Crystal record: MnRhNiGa (Pmmm)

The starting structure is that of Ni2MnGa (P4/mmm), with 1/2 of the Ni replaced by Rh in one ordered arrangement.

Method
Structure relaxed by PBEsol in the program VASP. Also run on that structure: the hybrid HSE06 (our DFT code). Relaxed separately: the machine-learned potential SevenNet-0.

Computing times, on virtual CPUs of a shared AMD EPYC server
Method | k-points | One run
PBEsol (VASP) | 12×10×10 | not given
MS-B86bl (VASP) | 12×10×10 | not given
r2SCAN (our DFT code) | 12×10×10 | 97 s on 1 CPU
HSE06 (our DFT code) | 10×8×8 | 2.5 min on 6 CPUs
SevenNet-0 | n/a | under 1 s on 1 CPU
PBEsol+DMFT (w2dynamics) | 14×12×12 | not given
One run is the wall time to compute the 4-atom cell from scratch, at fixed geometry with those k-points, plus any analysis of its bands, orbitals and charges, which differs between methods. DMFT's k-points and times are for primitive cells, which can have fewer atoms, and one run covers its bands and all the iterations of its loop.

The formation energy's elemental references include antiferromagnetic fcc Mn. The anisotropy is the energy with the spins across an axis, as a mean over such directions, less that with them along it. Here that axis is the orthorhombic axis of 3.97 Å. It is the spin-orbit part alone, with no dipolar or shape energy, for a perfectly ordered crystal at 0 K, from the magnetic force theorem on a finer k-mesh than the one listed (in the first method, 20×16×17). In tests on 17 metals, PBEsol gave the measured sign for 16, but came within a factor of two for only 10. HSE06 tends to make a metal's bands too wide and its moments too large, so a GGA is often nearer to measurement. Bulk MnRhNiGa was computed with parallel spins. At its relaxed geometry under PBEsol, one antiparallel start ends about 20 meV per magnetic atom higher, and no other order was tried.

Properties
Method | Formation energy (eV/atom) | Spin moment per atom (μB) | Volume per atom (Å³) | Magnetocrystalline anisotropy (positive for an easy axis), in meV/atom
PBEsol | −0.347 | 1.11 | 12.69 | −0.117
HSE06 | n/a | 1.23 | n/a | n/a
SevenNet-0 | −0.361 | n/a | 13.35 | n/a

It has no band gap in PBEsol, and the states at the Fermi level are mainly Rh d, Mn d and Ni d. It has none in HSE06 either. r2SCAN in our DFT code disagrees on the formation energy, giving −0.508 eV/atom. Dynamical mean-field theory (PBEsol+DMFT in w2dynamics; U = 6 eV and J = 0.76 eV on Mn d; U = 8.5 eV and J = 0.93 eV on Ni d; U = 4.5 eV and J = 0.67 eV on Rh d) describes the paramagnet at 600 K. Such results depend on U and J. The paramagnet is a bad metal, in which d electrons of Mn scatter too strongly to form quasiparticles, so it has no mass enhancement. It has unscreened d moments of up to 3.7 μB.

Stability
At 0 K, PBEsol finds no imaginary vibration at the zone centre.

Structure
The crystal is orthorhombic (Pmmm). Its primitive cell in extended XYZ format, in Å:
4
Lattice="3.2963 0 0 0 3.9743 0 0 0 3.876" pbc="T T T"
Mn 0 0 0
Ni 1.648 0 1.938
Ga 0 1.987 1.938
Rh 1.648 1.987 0